Relaxed structures: PtAu5

Films of PtAu5 with (100) faces were cut to different thicknesses. Each has the bulk's composition, and bare surfaces. Indices refer to the conventional cell of the ordered crystal (C2/m). On the cubic axes of the simpler crystal in which Pt and Au aren't told apart, (100) is of the type {111}. The in-plane lattice was held at the bulk's, and all atoms relaxed.

PtAu5 (C2/m), relaxed in PBE (VASP):
{"group": "C2/m", "cell": {"a": 14.94, "b": 2.972, "c": 4.99, "beta": 108.65}, "sites": [["Au", "2d", 0, 0.5, 0.5], ["Au", "4i", 0.1651, 0.5, 0.0005], ["Au", "4i", 0.1662, 0, 0.4989], ["Pt", "2a", 0, 0, 0]]}

The (100) surface of PtAu5 (C2/m), 7.1 Å film, relaxed in PBE (VASP):
6
Lattice="2.9718 0 0 0 4.9907 0 0 0 17.7047" pbc="T T F"
Au 0 1.601 6.514
Au 1.486 4.09 6.457
Pt 1.486 2.394 8.852
Au 0 4.889 8.852
Au 1.486 0.697 11.247
Au 0 3.186 11.19

The (100) surface of PtAu5 (C2/m), 14.2 Å film, relaxed in PBE (VASP):
12
Lattice="2.9718 0 0 0 4.9907 0 0 0 24.7812" pbc="T T F"
Au 0 1.564 6.525
Au 1.486 4.051 6.462
Pt 1.486 2.366 8.866
Au 0 4.856 8.856
Au 1.486 0.693 11.204
Au 0 3.174 11.198
Au 0 1.497 13.578
Au 1.486 4.006 13.583
Au 1.486 2.324 15.926
Pt 0 4.814 15.915
Au 1.486 0.626 18.256
Au 0 3.129 18.319

The (100) surface of PtAu5 (C2/m), 21.2 Å film, relaxed in PBE (VASP):
18
Lattice="2.9718 0 0 0 4.9907 0 0 0 31.8578" pbc="T T F"
Au 0 1.612 6.542
Au 1.486 4.097 6.48
Pt 1.486 2.399 8.88
Au 0 4.886 8.865
Au 1.486 0.697 11.211
Au 0 3.181 11.207
Au 0 1.487 13.58
Au 1.486 3.998 13.593
Au 1.486 2.292 15.929
Pt 0 4.787 15.929
Au 1.486 0.586 18.264
Au 0 3.097 18.277
Au 1.486 3.886 20.646
Au 0 1.403 20.651
Pt 1.486 2.184 22.977
Au 0 4.688 22.993
Au 0 2.972 25.316
Au 1.486 0.486 25.378
